Relaxed structures: NaLi2AsBr6

In NaLi2AsBr6, every As atom was replaced by P, Sb or Bi. Each began in the structure of NaLi2AsBr6, and the atoms and the lattice relaxed within its symmetry.

NaLi2AsBr6 (R-3), relaxed in LDA (GPAW):
{"group": "R-3", "cell": {"a": 6.552, "c": 19.875}, "sites": [["As", "3b", 0, 0, 0.5], ["Br", "18f", 0.0026, 0.3405, 0.0911], ["Li", "6c", 0, 0, 0.1701], ["Na", "3a", 0, 0, 0]]}

NaLi2AsBr6 (R-3), relaxed in r2SCAN+D3(BJ)-ATM (our DFT code):
{"group": "R-3", "cell": {"a": 6.699, "c": 20.198}, "sites": [["As", "3b", 0, 0, 0.5], ["Br", "18f", 0.0018, 0.3263, 0.4248], ["Li", "6c", 0, 0, 0.1727], ["Na", "3a", 0, 0, 0]]}

NaLi2AsBr6 (R-3), relaxed in MS1 (VASP):
{"group": "R-3", "cell": {"a": 6.756, "c": 20.854}, "sites": [["As", "3b", 0, 0, 0.5], ["Br", "18f", 0.0018, 0.676, 0.5726], ["Li", "6c", 0, 0, 0.1719], ["Na", "3a", 0, 0, 0]]}

NaLi2AsBr6 (R-3), relaxed in B1WC (VASP):
{"group": "R-3", "cell": {"a": 6.644, "c": 21.005}, "sites": [["As", "3b", 0, 0, 0.5], ["Br", "18f", 0.002, 0.6755, 0.5714], ["Li", "6c", 0, 0, 0.1709], ["Na", "3a", 0, 0, 0]]}

NaLi2AsBr6 (R-3), relaxed in HSE06 (VASP):
{"group": "R-3", "cell": {"a": 6.741, "c": 21.021}, "sites": [["As", "3b", 0, 0, 0.5], ["Br", "18f", 0.0033, 0.6783, 0.5715], ["Li", "6c", 0, 0, 0.1728], ["Na", "3a", 0, 0, 0]]}

NaLi2AsBr6 (R-3), relaxed in PBEsol+D3(BJ) (SIESTA):
{"group": "R-3", "cell": {"a": 6.575, "c": 19.82}, "sites": [["As", "3b", 0, 0, 0.5], ["Br", "18f", 0.0013, 0.3434, 0.9107], ["Li", "6c", 0, 0, 0.1675], ["Na", "3a", 0, 0, 0]]}

NaLi2PBr6 (R-3), relaxed in PBEsol (our DFT code):
{"group": "R-3", "cell": {"a": 6.572, "c": 20.671}, "sites": [["Br", "18f", 0.0005, 0.3188, 0.5716], ["Li", "6c", 0, 0, 0.1707], ["Na", "3a", 0, 0, 0], ["P", "3b", 0, 0, 0.5]]}

NaLi2PBr6 (R-3), relaxed in LDA (GPAW):
{"group": "R-3", "cell": {"a": 6.478, "c": 19.748}, "sites": [["Br", "18f", 0.0044, 0.3227, 0.4253], ["Li", "6c", 0, 0, 0.1701], ["Na", "3a", 0, 0, 0], ["P", "3b", 0, 0, 0.5]]}

NaLi2PBr6 (R-3), relaxed in r2SCAN+D3(BJ)-ATM (our DFT code):
{"group": "R-3", "cell": {"a": 6.624, "c": 20.071}, "sites": [["Br", "18f", 0.0018, 0.6826, 0.4256], ["Li", "6c", 0, 0, 0.1725], ["Na", "3a", 0, 0, 0], ["P", "3b", 0, 0, 0.5]]}

NaLi2PBr6 (R-3), relaxed in HSE06 (VASP):
{"group": "R-3", "cell": {"a": 6.657, "c": 20.895}, "sites": [["Br", "18f", 0.0033, 0.686, 0.5706], ["Li", "6c", 0, 0, 0.1726], ["Na", "3a", 0, 0, 0], ["P", "3b", 0, 0, 0.5]]}

NaLi2PBr6 (R-3), relaxed in PBEsol+D3(BJ) (SIESTA):
{"group": "R-3", "cell": {"a": 6.492, "c": 19.651}, "sites": [["Br", "18f", 0.0077, 0.351, 0.0903], ["Li", "6c", 0, 0, 0.1678], ["Na", "3a", 0, 0, 0], ["P", "3b", 0, 0, 0.5]]}

NaLi2SbBr6 (R-3), relaxed in PBEsol (our DFT code):
{"group": "R-3", "cell": {"a": 6.821, "c": 21.018}, "sites": [["Br", "18f", 0.0013, 0.6588, 0.5737], ["Li", "6c", 0, 0, 0.1709], ["Na", "3a", 0, 0, 0], ["Sb", "3b", 0, 0, 0.5]]}

NaLi2SbBr6 (R-3), relaxed in LDA (GPAW):
{"group": "R-3", "cell": {"a": 6.711, "c": 20.061}, "sites": [["Br", "18f", 0.0036, 0.3457, 0.4232], ["Li", "6c", 0, 0, 0.1704], ["Na", "3a", 0, 0, 0], ["Sb", "3b", 0, 0, 0.5]]}

NaLi2SbBr6 (R-3), relaxed in r2SCAN+D3(BJ)-ATM (our DFT code):
{"group": "R-3", "cell": {"a": 6.871, "c": 20.368}, "sites": [["Br", "18f", 0.0013, 0.3407, 0.4233], ["Li", "6c", 0, 0, 0.1736], ["Na", "3a", 0, 0, 0], ["Sb", "3b", 0, 0, 0.5]]}

NaLi2SbBr6 (R-3), relaxed in HSE06 (VASP):
{"group": "R-3", "cell": {"a": 6.918, "c": 21.209}, "sites": [["Br", "18f", 0.0029, 0.6735, 0.9062], ["Li", "6c", 0, 0, 0.1736], ["Na", "3a", 0, 0, 0], ["Sb", "3b", 0, 0, 0.5]]}

NaLi2SbBr6 (R-3), relaxed in PBEsol+D3(BJ) (SIESTA):
{"group": "R-3", "cell": {"a": 6.729, "c": 20.013}, "sites": [["Br", "18f", 0.007, 0.6831, 0.7546], ["Li", "6c", 0, 0, 0.1675], ["Na", "3a", 0, 0, 0], ["Sb", "3b", 0, 0, 0.5]]}

NaLi2BiBr6 (R-3), relaxed in PBEsol (our DFT code):
{"group": "R-3", "cell": {"a": 6.883, "c": 21.052}, "sites": [["Bi", "3b", 0, 0, 0.5], ["Br", "18f", 0.0015, 0.348, 0.5741], ["Li", "6c", 0, 0, 0.1711], ["Na", "3a", 0, 0, 0]]}

NaLi2BiBr6 (R-3), relaxed in LDA (GPAW):
{"group": "R-3", "cell": {"a": 6.774, "c": 20.102}, "sites": [["Bi", "3b", 0, 0, 0.5], ["Br", "18f", 0.0033, 0.3512, 0.4228], ["Li", "6c", 0, 0, 0.1706], ["Na", "3a", 0, 0, 0]]}

NaLi2BiBr6 (R-3), relaxed in r2SCAN+D3(BJ)-ATM (our DFT code):
{"group": "R-3", "cell": {"a": 6.935, "c": 20.39}, "sites": [["Bi", "3b", 0, 0, 0.5], ["Br", "18f", 0.0012, 0.6555, 0.4229], ["Li", "6c", 0, 0, 0.1741], ["Na", "3a", 0, 0, 0]]}

NaLi2BiBr6 (R-3), relaxed in MS1 (VASP):
{"group": "R-3", "cell": {"a": 7.03, "c": 20.884}, "sites": [["Bi", "3b", 0, 0, 0.5], ["Br", "18f", 0.0023, 0.3441, 0.5751], ["Li", "6c", 0, 0, 0.1812], ["Na", "3a", 0, 0, 0]]}

NaLi2BiBr6 (R-3), relaxed in B1WC (VASP):
{"group": "R-3", "cell": {"a": 6.879, "c": 21.243}, "sites": [["Bi", "3b", 0, 0, 0.5], ["Br", "18f", 0.003, 0.6551, 0.5731], ["Li", "6c", 0, 0, 0.1713], ["Na", "3a", 0, 0, 0]]}

NaLi2BiBr6 (R-3), relaxed in HSE06 (VASP):
{"group": "R-3", "cell": {"a": 6.989, "c": 21.228}, "sites": [["Bi", "3b", 0, 0, 0.5], ["Br", "18f", 0.004, 0.3458, 0.5734], ["Li", "6c", 0, 0, 0.1741], ["Na", "3a", 0, 0, 0]]}

NaLi2BiBr6 (R-3), relaxed in PBEsol+D3(BJ) (SIESTA):
{"group": "R-3", "cell": {"a": 6.789, "c": 20.03}, "sites": [["Bi", "3b", 0, 0, 0.5], ["Br", "18f", 0.0092, 0.654, 0.4209], ["Li", "6c", 0, 0, 0.1675], ["Na", "3a", 0, 0, 0]]}

NaLi2SbBr6 (R-3), held on the lattice of NaLi2AsBr6, relaxed in r2SCAN (our DFT code):
{"group": "R-3", "cell": {"a": 6.743, "c": 20.6}, "sites": [["Br", "18f", 0.0033, 0.344, 0.4232], ["Li", "6c", 0, 0, 0.171], ["Na", "3a", 0, 0, 0], ["Sb", "3b", 0, 0, 0.5]]}

NaLi2SbBr6 (R-3), held on the lattice of NaLi2AsBr6, relaxed in PBEsol (our DFT code):
{"group": "R-3", "cell": {"a": 6.651, "c": 20.808}, "sites": [["Br", "18f", 0.0045, 0.3471, 0.4243], ["Li", "6c", 0, 0, 0.1686], ["Na", "3a", 0, 0, 0], ["Sb", "3b", 0, 0, 0.5]]}

NaLi2SbBr6 (R-3), held on the lattice of NaLi2AsBr6, relaxed in LDA (GPAW):
{"group": "R-3", "cell": {"a": 6.551, "c": 19.879}, "sites": [["Br", "18f", 0.0084, 0.3239, 0.7546], ["Li", "6c", 0, 0, 0.1677], ["Na", "3a", 0, 0, 0], ["Sb", "3b", 0, 0, 0.5]]}

NaLi2SbBr6 (R-3), held on the lattice of NaLi2AsBr6, relaxed in r2SCAN+D3(BJ)-ATM (our DFT code):
{"group": "R-3", "cell": {"a": 6.699, "c": 20.197}, "sites": [["Br", "18f", 0.0061, 0.66, 0.4217], ["Li", "6c", 0, 0, 0.1705], ["Na", "3a", 0, 0, 0], ["Sb", "3b", 0, 0, 0.5]]}

NaLi2SbBr6 (R-3), held on the lattice of NaLi2AsBr6, relaxed in HSE06 (VASP):
{"group": "R-3", "cell": {"a": 6.741, "c": 21.026}, "sites": [["Br", "18f", 0.0012, 0.3421, 0.4253], ["Li", "6c", 0, 0, 0.1709], ["Na", "3a", 0, 0, 0], ["Sb", "3b", 0, 0, 0.5]]}

NaLi2SbBr6 (R-3), held on the lattice of NaLi2AsBr6, relaxed in PBEsol+D3(BJ) (SIESTA):
{"group": "R-3", "cell": {"a": 6.575, "c": 19.821}, "sites": [["Br", "18f", 0.007, 0.6878, 0.7529], ["Li", "6c", 0, 0, 0.1653], ["Na", "3a", 0, 0, 0], ["Sb", "3b", 0, 0, 0.5]]}
